Tetragonal Ba2Zn7Ge from first principles

This crystal was modelled from Ba2Zn7Al (P-4m2) by replacing Al by Cd, then replacing Cd by Ge.

We optimised the atoms and lattice with plane-wave r2SCAN in VASP, keeping the symmetry. For comparison we relaxed it with PBEsol (VASP) and optPBE-vdW (VASP).

Computing times, on virtual CPUs of a shared Intel Xeon server
Method | k-points | One run
r2SCAN (VASP) | 7×7×3 | 3.3 min on 4 CPUs
PBEsol (VASP) | 7×7×3 | 3 min on 1 CPU
optPBE-vdW (VASP) | 7×7×3 | 3.4 min on 2 CPUs
One run is the wall time to compute the 10-atom cell from scratch, at fixed geometry with those k-points, plus any analysis of its bands, orbitals and charges, which differs between methods.

optPBE-vdW is a nonlocal van der Waals functional whose exchange was fitted to molecular dimers. The density of states is a broadened average over interpolated bands, and can be 20% or more from the value at the Fermi level itself.

data_Ba2Zn7Ge
_symmetry_space_group_name_H-M 'P-4m2'
_symmetry_Int_Tables_number 115
_cell_length_a 4.511
_cell_length_b 4.511
_cell_length_c 10.741
_cell_angle_alpha 90
_cell_angle_beta 90
_cell_angle_gamma 90
loop_
_atom_site_label
_atom_site_fract_x
_atom_site_fract_y
_atom_site_fract_z
Ge1 0 0 0.5
Zn1 0 0 0
Zn2 0.5 0.5 0
Zn3 0.5 0.5 0.5
Zn4 0.5 0 0.3729
Zn5 0.5 0 0.1186
Ba1 0 0.5 0.2493

Formation energy (eV/atom): r2SCAN gives −0.237, PBEsol gives −0.215, optPBE-vdW gives −0.281
Volume per atom (Å³): r2SCAN gives 21.86, PBEsol gives 21.09, optPBE-vdW gives 22.96
Density of states at E_F (states/eV per atom): r2SCAN gives 0.65, PBEsol gives 0.70, optPBE-vdW gives 0.72

It has no band gap in r2SCAN. The machine-learned potential PET-OMat-S has no result, as it relaxes the crystal to another structure.